Ga2SiO5 (Pnnm)

The starting structure is that of Al2SiO5 (Pnnm), with Al replaced by Ga.

How was it computed?
We optimised the atoms and lattice with plane-wave PBE in VASP, keeping the symmetry. We then ran the hybrid HSE06@PBE (GPAW) and r2SCAN+D3(BJ) (VASP) on the result. For comparison we relaxed it with the machine-learned potential SevenNet-l3i5+D3(BJ).

Computing times, on virtual CPUs of a shared server
Method | k-points | One run
PBE (VASP) | 3×3×4 | not given
r2SCAN+D3(BJ) (VASP) | 3×3×4 | not given
HSE06@PBE (GPAW) | 2×2×2 | 4.2 min on 12 CPUs
SevenNet-l3i5+D3(BJ) | n/a | 2.4 s on 1 CPU
One run is the wall time to compute the 32-atom cell from scratch, at fixed geometry with those k-points, plus any analysis of its bands, orbitals and charges, which differs between methods.

What does the calculation predict?
Property | Method and value
Band gap (eV) | PBE gives 3.18, HSE06@PBE gives 4.97, r2SCAN+D3(BJ) gives 3.83
Formation energy (eV/atom) | PBE gives −2.182, SevenNet-l3i5+D3(BJ) gives −2.230
Volume per atom (Å³) | PBE gives 12.14, SevenNet-l3i5+D3(BJ) gives 11.86
Bulk modulus (GPa) | SevenNet-l3i5+D3(BJ) gives 128
Harmonic-mean electron mass (m_e) | PBE gives 0.351, r2SCAN+D3(BJ) gives 0.360

In PBE the gap is direct; the valence edge is mainly O p; the conduction edge is mainly Ga s and O s. The tight-binding model GFN1-xTB has no result, as it relaxes the parent to another structure.

What is known of its stability?
At 0 K, SevenNet-l3i5+D3(BJ) finds no imaginary vibration in a supercell of 64 atoms.

Where are the atoms?
The crystal is orthorhombic, Pnnm (No. 58), with a = 8.104 Å, b = 8.237 Å, c = 5.822 Å. Its sites are O 8h (0.232, 0.140, 0.231), 4g (0.106, 0.399, 0), 4g (0.081, 0.866, 0), 4g (0.422, 0.362, 0); Si 4g (0.247, 0.255, 0); Ga 4e (0, 0, 0.242), 4g (0.132, 0.640, 0). Si has 4 O at 1.65 to 1.67 Å.